Relaxed structures: Ta2AlC

In Ta2AlC, every Ta atom was replaced by V, Nb or Mo. Each began in the structure of Ta2AlC, and the atoms and the lattice relaxed within its symmetry.

Nb2AlC (P63/mmc), relaxed in PBEsol (VASP):
{"group": "P6_3/mmc", "cell": {"a": 3.089, "c": 13.844}, "sites": [["Al", "2d", "1/3", "2/3", 0.75], ["C", "2a", 0, 0, 0], ["Nb", "4f", "1/3", "2/3", 0.0891]]}

Mo2AlC (P63/mmc), relaxed in PBEsol (VASP):
{"group": "P6_3/mmc", "cell": {"a": 2.996, "c": 13.417}, "sites": [["Al", "2d", "1/3", "2/3", 0.75], ["C", "2a", 0, 0, 0], ["Mo", "4f", "1/3", "2/3", 0.0891]]}

V2AlC (P63/mmc), held on the lattice of Ta2AlC, relaxed in PBEsol (VASP):
{"group": "P6_3/mmc", "cell": {"a": 3.07, "c": 13.86}, "sites": [["Al", "2d", "1/3", "2/3", 0.75], ["C", "2a", 0, 0, 0], ["V", "4f", "1/3", "2/3", 0.0775]]}
